Relaxed structures: OICl

In OICl, one O atom in 12 was replaced by N or F. All runs used one cell of 36 atoms, in which the atoms and the lattice relaxed.

OICl (R-3), relaxed in PBEsol (Quantum ESPRESSO):
{"group": "R-3", "cell": {"a": 15.579, "c": 6.529}, "sites": [["Cl", "18f", 0.0652, 0.8868, 0.8158], ["I", "18f", 0.0622, 0.5989, 0.1843], ["O", "18f", 0.0213, 0.4243, 0.1171]]}

OICl (R-3), relaxed in PBE+D3(BJ) (SIESTA):
{"group": "R-3", "cell": {"a": 15.479, "c": 6.423}, "sites": [["Cl", "18f", 0.0638, 0.8889, 0.8326], ["I", "18f", 0.0651, 0.5974, 0.1838], ["O", "18f", 0.0162, 0.4279, 0.135]]}

N substituting for O in OICl (R-3), 1 in 12, relaxed in PBEsol (Quantum ESPRESSO):
36
Lattice="0.0124 -8.9206 -4.3977 7.681 -4.4785 4.4127 -7.7096 -4.4807 4.4617" pbc="T T T"
I 2.621 -11.681 -0.984
I 1.056 -5.269 -1.024
I -3.639 -9.698 -0.783
O -1.377 -13.697 0.772
O 4.805 -7.761 0.751
O -3.508 -5.386 0.789
Cl 1.913 -10.42 0.947
Cl 0.293 -6.523 0.898
Cl -2.16 -10.001 1.119
I 4.052 -5.432 1.231
Cl -0.377 -2.494 1.217
I 1.036 -14.214 1.266
Cl -5.413 -12.439 1.265
Cl 5.619 -12.033 1.333
I -5.038 -7.123 1.334
O 3.404 -3.588 1.444
O 2.924 -14.615 1.527
O -6.296 -8.65 1.468
O 6.451 -9.203 2.817
O -3.439 -14.365 2.966
O -2.988 -3.31 2.974
Cl 0.292 -15.432 3.221
I -4.012 -12.496 3.222
I 4.973 -10.687 3.217
Cl 5.449 -5.411 3.202
I -1.081 -3.707 3.18
Cl -6.009 -5.887 3.264
Cl -1.912 -7.472 3.446
Cl -0.249 -11.285 3.511
Cl 2.215 -7.982 3.475
O -4.739 -10.184 3.716
O 1.327 -4.23 3.677
N 3.555 -12.288 3.839
I -0.99 -12.65 5.423
I -2.66 -6.255 5.394
I 3.608 -7.97 5.467

N substituting for O in OICl (R-3), 1 in 12, relaxed in PBE+D3(BJ) (SIESTA):
36
Lattice="-0.0113 -8.8961 -4.3176 7.6567 -4.448 4.3367 -7.6798 -4.4742 4.351" pbc="T T T"
I 0.996 -5.285 -0.996
I 2.575 -11.574 -0.948
I -3.629 -9.76 -0.808
O -3.424 -5.475 0.814
O -1.31 -13.589 0.873
O 4.669 -7.665 0.871
Cl 1.847 -10.31 1.039
Cl 0.281 -6.551 1
Cl -5.46 -12.454 1.128
Cl -2.116 -9.902 1.15
Cl -0.317 -2.441 1.087
Cl 5.69 -12.009 1.163
I 4.082 -5.413 1.215
I 0.937 -14.199 1.259
O -6.37 -8.704 1.312
I -5.021 -7.09 1.271
O 3.368 -3.445 1.312
O 2.978 -14.589 1.415
O 6.505 -9.075 2.922
O -3.429 -14.44 3.019
O -3.06 -3.293 2.975
I 4.959 -10.701 3.117
I -1.029 -3.663 3.104
I -4.068 -12.438 3.154
Cl 0.244 -15.443 3.288
Cl -0.248 -11.167 3.331
Cl 2.15 -7.971 3.278
Cl -1.868 -7.469 3.257
Cl -6.012 -5.83 3.251
Cl 5.467 -5.355 3.26
O -4.61 -10.196 3.511
O 1.232 -4.268 3.528
N 3.399 -12.245 3.589
I -0.951 -12.517 5.31
I 3.564 -7.911 5.324
I -2.642 -6.292 5.29

F substituting for O in OICl (R-3), 1 in 12, relaxed in PBEsol (Quantum ESPRESSO):
36
Lattice="0.0885 -9.1735 -4.2878 8.0601 -4.7375 4.4429 -7.8284 -4.5035 4.274" pbc="T T T"
O -3.489 -12.231 -1.314
I -3.79 -10.34 -1.057
I 3.036 -12.139 -0.904
I 1.157 -5.497 -0.843
O -0.994 -14.105 0.703
O -3.59 -5.415 0.763
Cl -2.438 -10.344 0.934
O 5.133 -8.017 0.866
Cl 0.407 -6.946 0.925
I 1.367 -14.678 1.114
Cl 2.232 -11.073 1.103
Cl -0.817 -2.278 1.148
I 4.319 -5.564 1.197
Cl -5.479 -12.896 1.41
Cl 6.267 -12.277 1.44
I -5.191 -7.169 1.358
O 3.721 -3.707 1.379
O -6.467 -8.638 1.593
O -3.228 -14.672 2.94
Cl 5.885 -5.386 3.028
Cl 0.718 -15.893 3.133
I -0.946 -3.739 3.052
I -3.901 -12.87 3.238
O 6.784 -9.601 3.162
Cl 2.569 -8.332 3.195
I 5.458 -10.995 3.32
Cl -5.758 -5.958 3.315
Cl -1.733 -7.655 3.37
Cl -0.035 -11.708 3.487
O -4.769 -10.423 3.635
O 1.88 -4.605 3.562
F 3.71 -12.724 3.804
I 3.758 -8.297 5.298
I -2.416 -6.344 5.266
I -0.798 -12.906 5.431
O 3.202 -6.038 5.675
